Fe2CoNiB4 (Pm)

Fe2CoNiB4 was built from FeCoB2 (Pmn21; itself made from CoB by substitution) by making a 1 + 1 superlattice of Co and Ni (001) planes (on the ordered crystal's own axes).

How was it computed?
The geometry is from PBE (VASP, 520 eV cutoff) under symmetry constraints. Values from the machine-learned potential MACE-MPA-0 follow a separate relaxation.

Computing times, on virtual CPUs of a shared server
Method | k-points | One run
PBE (VASP) | 13×10×8 | 3.5 min on 12 CPUs
r2SCAN (VASP) | 13×10×8 | 11 min on 16 CPUs
MACE-MPA-0 | n/a | under 1 s on 1 CPU
One run is the wall time to compute the 8-atom cell from scratch, at fixed geometry with those k-points, plus any analysis of its bands, orbitals and charges, which differs between methods.

The density of states is a broadened average over interpolated bands, and can be 20% or more from the value at the Fermi level itself. Bulk Fe2CoNiB4 (1 + 1 superlattice) was computed with parallel spins. At its relaxed geometry under PBE, one antiparallel start ends within 15 meV per magnetic atom, so the true order is left open.

Where are the atoms?
The crystal is monoclinic (Pm). Its primitive cell in JSON:
{"lattice_angstrom": [[-2.9838, 0.0, 0.0], [0.0, 0.032, -3.9754], [0.0, -5.3221, 0.0429]], "species": ["B", "B", "B", "B", "Fe", "Fe", "Ni", "Co"], "fractional": [[0.0, 0.121, 0.7842], [0.5, 0.884, 0.7147], [0.5, 0.621, 0.2192], [0.0, 0.377, 0.2833], [0.5, 0.3758, 0.5689], [0.0, 0.8751, 0.4294], [0.0, 0.622, 0.9266], [0.5, 0.1242, 0.0738]]}

What does the calculation predict?
Property | PBE | MACE-MPA-0
Formation energy (eV/atom) | −0.355 | −0.327
Spin moment per atom (μB) | 0.17 | n/a
Volume per atom (Å³) | 7.89 | 7.82
Bulk modulus (GPa) | n/a | 250
Density of states within 0.4 eV of E_F (states/eV per atom) | 0.57 | n/a

It has no band gap in PBE, and the states at the Fermi level are mainly Fe d.

What is known of its stability?
At 0 K, MACE-MPA-0 finds no imaginary vibration in a supercell of 64 atoms.